Relaxed structures: Ge3N4

One point defect at a time was put into Ge3N4: N vacancy; N interstitial; Cu interstitial. The perfect cell has 28 atoms. Its lattice was held, and the atoms relaxed.

A neutral N interstitial in Ge3N4 (I-43d), 28-atom cell, spin-polarized, relaxed in PBEsol (Quantum ESPRESSO):
29
Lattice="0 0 -6.8114 6.8114 0 0 0 -6.8114 0" pbc="T T T"
Ge 1.629 -4.123 -6.658
N 3.225 -3.189 -6.607
Ge 6.74 -1.631 -6.037
Ge 2.478 -0.05 -5.337
N 1.547 -5.265 -5.23
N 5.213 -5.006 -5.232
Ge 4.271 -3.41 -5.094
N 5.274 -1.87 -4.991
N 1.437 -1.513 -5.007
Ge 6.798 -5.117 -4.251
N 3.557 -0.208 -3.837
N 3.222 -3.485 -3.563
Ge 1.671 -2.496 -3.457
Ge 5.217 -0.922 -3.436
N 0.146 -3.537 -3.295
N 6.637 -6.613 -3.214
N 2.835 -6.399 -2.942
Ge 3.297 -4.794 -2.26
N 4.97 -1.882 -1.887
Ge 1.001 -6.71 -1.782
N 1.789 -1.623 -1.815
Ge 6.034 -3.387 -1.707
N 4.959 -4.861 -1.521
N 1.695 -5.018 -1.388
Ge 3.416 -1.715 -0.915
N 6.673 -0.11 -0.239
N 0.072 -3.21 -0.096
Ge 5.136 -5.938 -0.037
N 3.556 -0.123 0

A neutral Cu interstitial in Ge3N4 (I-43d), 28-atom cell, relaxed in PBEsol (Quantum ESPRESSO):
{"group": "R3", "cell": {"a": 9.633, "c": 11.798}, "sites": [["Cu", "3a", 0, 0, 0.1517], ["Ge", "9b", 0.1583, 0.4484, 0.9579], ["Ge", "9b", 0.1594, 0.7136, 0.6978], ["Ge", "9b", 0.1703, 0.4595, 0.4535], ["Ge", "9b", 0.1713, 0.7123, 0.2027], ["N", "3a", 0, 0, 0.303], ["N", "3a", 0, 0, 0.5243], ["N", "3a", 0, 0, 0.7665], ["N", "3a", 0, 0, 0.9969], ["N", "9b", 0.1487, 0.8079, 0.5674], ["N", "9b", 0.149, 0.8052, 0.0723], ["N", "9b", 0.1496, 0.3436, 0.8215], ["N", "9b", 0.153, 0.3497, 0.3215]]}
